Relaxed structures: RbLaTl2Br6

In RbLaTl2Br6, one Rb atom in 4 was replaced by Sr, Cs or Ba. All runs used one cell of 40 atoms, in which the atoms and the lattice relaxed.

RbLaTl2Br6 (R3), relaxed in r2SCAN (our DFT code):
{"group": "R3", "cell": {"a": 8.317, "c": 21.052}, "sites": [["Br", "9b", 0.0534, 0.7107, 0.1039], ["Br", "9b", 0.0625, 0.3905, 0.2662], ["La", "3a", 0, 0, 0.5088], ["Rb", "3a", 0, 0, 0.9974], ["Tl", "3a", 0, 0, 0.2041], ["Tl", "3a", 0, 0, 0.7154]]}

RbLaTl2Br6 (R3), relaxed in SG4 (VASP):
{"group": "R3", "cell": {"a": 8.204, "c": 21.309}, "sites": [["Br", "9b", 0.0482, 0.7054, 0.1067], ["Br", "9b", 0.067, 0.3884, 0.2656], ["La", "3a", 0, 0, 0.5094], ["Rb", "3a", 0, 0, 0.9979], ["Tl", "3a", 0, 0, 0.2013], ["Tl", "3a", 0, 0, 0.7106]]}

RbLaTl2Br6 (R3), relaxed in r2SCAN+D3(BJ) (our DFT code):
{"group": "R3", "cell": {"a": 8.309, "c": 20.353}, "sites": [["Br", "9b", 0.055, 0.7137, 0.1015], ["Br", "9b", 0.0645, 0.389, 0.268], ["La", "3a", 0, 0, 0.508], ["Rb", "3a", 0, 0, 0.9935], ["Tl", "3a", 0, 0, 0.2053], ["Tl", "3a", 0, 0, 0.7206]]}

RbLaTl2Br6 (R3), relaxed in LDA (CP2K):
{"group": "R3", "cell": {"a": 8.152, "c": 19.527}, "sites": [["Br", "9b", 0.0031, 0.6157, 0.2339], ["Br", "9b", 0.0215, 0.2814, 0.3947], ["La", "3a", 0, 0, 0.4932], ["Rb", "3a", 0, 0, 0.0132], ["Tl", "3a", 0, 0, 0.2758], ["Tl", "3a", 0, 0, 0.7957]]}

Sr substituting for Rb in RbLaTl2Br6 (R3), 1 in 4, spin-polarized, relaxed in r2SCAN (our DFT code):
{"group": "R3", "cell": {"a": 16.701, "c": 20.336}, "sites": [["Br", "9b", 0.0014, 0.6828, 0.7759], ["Br", "9b", 0.0036, 0.2003, 0.764], ["Br", "9b", 0.0112, 0.87, 0.6068], ["Br", "9b", 0.0232, 0.1636, 0.438], ["Br", "9b", 0.0289, 0.3418, 0.9282], ["Br", "9b", 0.0328, 0.8598, 0.9262], ["Br", "9b", 0.1634, 0.0392, 0.0928], ["Br", "9b", 0.1719, 0.7033, 0.9372], ["La", "3a", 0, 0, 0.5122], ["La", "9b", 0.0004, 0.4997, 0.5067], ["Rb", "9b", 0.1594, 0.8254, 0.3287], ["Sr", "3a", 0, 0, 0.0001], ["Tl", "3a", 0, 0, 0.2139], ["Tl", "3a", 0, 0, 0.7272], ["Tl", "9b", 0.0017, 0.4914, 0.7183], ["Tl", "9b", 0.1631, 0.3339, 0.5408]]}

Sr substituting for Rb in RbLaTl2Br6 (R3), 1 in 4, spin-polarized, relaxed in PBEsol (our DFT code):
{"group": "R3", "cell": {"a": 16.324, "c": 20.436}, "sites": [["Br", "9b", 0.0009, 0.1965, 0.7653], ["Br", "9b", 0.0032, 0.681, 0.7766], ["Br", "9b", 0.0135, 0.8701, 0.6066], ["Br", "9b", 0.0231, 0.1648, 0.4399], ["Br", "9b", 0.0256, 0.3363, 0.9297], ["Br", "9b", 0.0343, 0.8559, 0.9286], ["Br", "9b", 0.1616, 0.0395, 0.0928], ["Br", "9b", 0.1769, 0.7086, 0.9378], ["La", "3a", 0, 0, 0.5132], ["La", "9b", 0, 0.4974, 0.5058], ["Rb", "9b", 0.0014, 0.5091, 0.9955], ["Sr", "3a", 0, 0, 0.998], ["Tl", "3a", 0, 0, 0.209], ["Tl", "3a", 0, 0, 0.7225], ["Tl", "9b", 0.0033, 0.489, 0.7178], ["Tl", "9b", 0.1662, 0.3348, 0.5375]]}

Sr substituting for Rb in RbLaTl2Br6 (R3), 1 in 4, spin-polarized, relaxed in r2SCAN+D3(BJ) (our DFT code):
{"group": "R3", "cell": {"a": 16.78, "c": 19.46}, "sites": [["Br", "9b", 0.0012, 0.2041, 0.7598], ["Br", "9b", 0.0026, 0.6813, 0.7751], ["Br", "9b", 0.0135, 0.8726, 0.6124], ["Br", "9b", 0.0276, 0.3442, 0.9264], ["Br", "9b", 0.0296, 0.1626, 0.4351], ["Br", "9b", 0.0297, 0.8635, 0.9175], ["Br", "9b", 0.1649, 0.043, 0.0897], ["Br", "9b", 0.1745, 0.7074, 0.9397], ["La", "3a", 0, 0, 0.5147], ["La", "9b", 0.0017, 0.4994, 0.5054], ["Rb", "9b", 0.1552, 0.8214, 0.3229], ["Sr", "3a", 0, 0, 0.9979], ["Tl", "3a", 0, 0, 0.2203], ["Tl", "3a", 0, 0, 0.7454], ["Tl", "9b", 0.0009, 0.4966, 0.2097], ["Tl", "9b", 0.0023, 0.4865, 0.7281]]}

Cs substituting for Rb in RbLaTl2Br6 (R3), 1 in 4, relaxed in r2SCAN (our DFT code):
{"group": "R3", "cell": {"a": 16.675, "c": 21.156}, "sites": [["Br", "9b", 0.0008, 0.8636, 0.5973], ["Br", "9b", 0.0053, 0.6967, 0.7693], ["Br", "9b", 0.0056, 0.1908, 0.773], ["Br", "9b", 0.0074, 0.3697, 0.602], ["Br", "9b", 0.0237, 0.1613, 0.4352], ["Br", "9b", 0.0248, 0.8179, 0.935], ["Br", "9b", 0.17, 0.6954, 0.9315], ["Br", "9b", 0.1745, 0.0213, 0.1074], ["Cs", "3a", 0, 0, 0.9946], ["La", "3a", 0, 0, 0.5075], ["La", "9b", 0.1661, 0.8325, 0.8433], ["Rb", "9b", 0.1648, 0.3344, 0.33], ["Tl", "3a", 0, 0, 0.2026], ["Tl", "3a", 0, 0, 0.7131], ["Tl", "9b", 0.0017, 0.5004, 0.2023], ["Tl", "9b", 0.166, 0.8276, 0.0491]]}

Cs substituting for Rb in RbLaTl2Br6 (R3), 1 in 4, relaxed in PBEsol (our DFT code):
{"group": "R3", "cell": {"a": 16.366, "c": 21.065}, "sites": [["Br", "9b", 0.0045, 0.6932, 0.7706], ["Br", "9b", 0.0049, 0.1889, 0.7734], ["Br", "9b", 0.0051, 0.8655, 0.5984], ["Br", "9b", 0.01, 0.3701, 0.6015], ["Br", "9b", 0.0212, 0.1619, 0.4369], ["Br", "9b", 0.0237, 0.8168, 0.9346], ["Br", "9b", 0.173, 0.0186, 0.1086], ["Br", "9b", 0.1733, 0.6975, 0.9322], ["Cs", "3a", 0, 0, 0.9957], ["La", "3a", 0, 0, 0.5085], ["La", "9b", 0.1663, 0.8327, 0.8432], ["Rb", "9b", 0.1651, 0.3341, 0.3299], ["Tl", "3a", 0, 0, 0.2008], ["Tl", "3a", 0, 0, 0.7114], ["Tl", "9b", 0.0013, 0.5003, 0.2001], ["Tl", "9b", 0.1665, 0.8289, 0.0464]]}

Cs substituting for Rb in RbLaTl2Br6 (R3), 1 in 4, relaxed in SG4 (VASP):
{"group": "R3", "cell": {"a": 16.445, "c": 21.403}, "sites": [["Br", "9b", 0.0046, 0.8662, 0.5973], ["Br", "9b", 0.0051, 0.6932, 0.7723], ["Br", "9b", 0.0056, 0.1891, 0.7749], ["Br", "9b", 0.0098, 0.371, 0.6005], ["Br", "9b", 0.0207, 0.1614, 0.4384], ["Br", "9b", 0.0246, 0.8173, 0.9336], ["Br", "9b", 0.1733, 0.6986, 0.9314], ["Br", "9b", 0.1738, 0.0194, 0.11], ["Cs", "3a", 0, 0, 0.9967], ["La", "3a", 0, 0, 0.5085], ["La", "9b", 0.1661, 0.8327, 0.8435], ["Rb", "9b", 0.1651, 0.334, 0.3305], ["Tl", "3a", 0, 0, 0.2007], ["Tl", "3a", 0, 0, 0.709], ["Tl", "9b", 0.0012, 0.5003, 0.1999], ["Tl", "9b", 0.1665, 0.829, 0.044]]}

Cs substituting for Rb in RbLaTl2Br6 (R3), 1 in 4, relaxed in r2SCAN+D3(BJ) (our DFT code):
{"group": "R3", "cell": {"a": 16.676, "c": 20.366}, "sites": [["Br", "9b", 0.0022, 0.8646, 0.5983], ["Br", "9b", 0.0036, 0.6991, 0.7664], ["Br", "9b", 0.0054, 0.1916, 0.7708], ["Br", "9b", 0.01, 0.3725, 0.605], ["Br", "9b", 0.0237, 0.8146, 0.9383], ["Br", "9b", 0.0255, 0.1622, 0.4317], ["Br", "9b", 0.1708, 0.6957, 0.9337], ["Br", "9b", 0.1737, 0.0224, 0.1051], ["Cs", "3a", 0, 0, 0.9882], ["La", "3a", 0, 0, 0.5053], ["La", "9b", 0.1655, 0.8319, 0.8427], ["Rb", "9b", 0.1639, 0.335, 0.3252], ["Tl", "3a", 0, 0, 0.2038], ["Tl", "3a", 0, 0, 0.7173], ["Tl", "9b", 0.0017, 0.4999, 0.2036], ["Tl", "9b", 0.1648, 0.8263, 0.0555]]}

Cs substituting for Rb in RbLaTl2Br6 (R3), 1 in 4, relaxed in LDA (CP2K):
{"group": "R3", "cell": {"a": 16.33, "c": 19.613}, "sites": [["Br", "9b", 0.0009, 0.6992, 0.764], ["Br", "9b", 0.0035, 0.192, 0.7682], ["Br", "9b", 0.0092, 0.8689, 0.6019], ["Br", "9b", 0.0166, 0.3771, 0.6084], ["Br", "9b", 0.0216, 0.8101, 0.9412], ["Br", "9b", 0.0267, 0.1645, 0.4299], ["Br", "9b", 0.1701, 0.0204, 0.1049], ["Br", "9b", 0.1755, 0.6991, 0.9376], ["Cs", "3a", 0, 0, 0.9837], ["La", "3a", 0, 0, 0.5044], ["La", "9b", 0.1653, 0.8317, 0.8418], ["Rb", "9b", 0.1631, 0.3354, 0.319], ["Tl", "3a", 0, 0, 0.2041], ["Tl", "3a", 0, 0, 0.7203], ["Tl", "9b", 0.0011, 0.4994, 0.2021], ["Tl", "9b", 0.1642, 0.8257, 0.0583]]}

Ba substituting for Rb in RbLaTl2Br6 (R3), 1 in 4, spin-polarized, relaxed in r2SCAN (our DFT code):
{"group": "R3", "cell": {"a": 16.745, "c": 20.609}, "sites": [["Ba", "3a", 0, 0, 0.0005], ["Br", "9b", 0.0029, 0.6896, 0.772], ["Br", "9b", 0.0045, 0.1959, 0.7673], ["Br", "9b", 0.008, 0.8677, 0.6016], ["Br", "9b", 0.0241, 0.1629, 0.4343], ["Br", "9b", 0.0279, 0.8441, 0.9313], ["Br", "9b", 0.0284, 0.3339, 0.9321], ["Br", "9b", 0.1642, 0.0301, 0.1005], ["Br", "9b", 0.1672, 0.6988, 0.9355], ["La", "3a", 0, 0, 0.5087], ["La", "9b", 0.0007, 0.5002, 0.508], ["Rb", "9b", 0.1658, 0.8292, 0.3283], ["Tl", "3a", 0, 0, 0.217], ["Tl", "3a", 0, 0, 0.7193], ["Tl", "9b", 0.0017, 0.4978, 0.2037], ["Tl", "9b", 0.1654, 0.337, 0.0514]]}

Ba substituting for Rb in RbLaTl2Br6 (R3), 1 in 4, spin-polarized, relaxed in PBEsol (our DFT code):
{"group": "R3", "cell": {"a": 16.315, "c": 20.89}, "sites": [["Ba", "3a", 0, 0, 0.9998], ["Br", "9b", 0.0004, 0.686, 0.7735], ["Br", "9b", 0.0025, 0.3642, 0.5986], ["Br", "9b", 0.0037, 0.1928, 0.7694], ["Br", "9b", 0.01, 0.8679, 0.6014], ["Br", "9b", 0.0211, 0.1642, 0.438], ["Br", "9b", 0.0279, 0.8412, 0.932], ["Br", "9b", 0.1628, 0.0304, 0.1006], ["Br", "9b", 0.1695, 0.7003, 0.9352], ["La", "3a", 0, 0, 0.5098], ["La", "9b", 0.0002, 0.5008, 0.5075], ["Rb", "9b", 0.1665, 0.831, 0.3302], ["Tl", "3a", 0, 0, 0.2109], ["Tl", "3a", 0, 0, 0.7146], ["Tl", "9b", 0.0009, 0.4977, 0.2016], ["Tl", "9b", 0.1644, 0.3342, 0.0483]]}
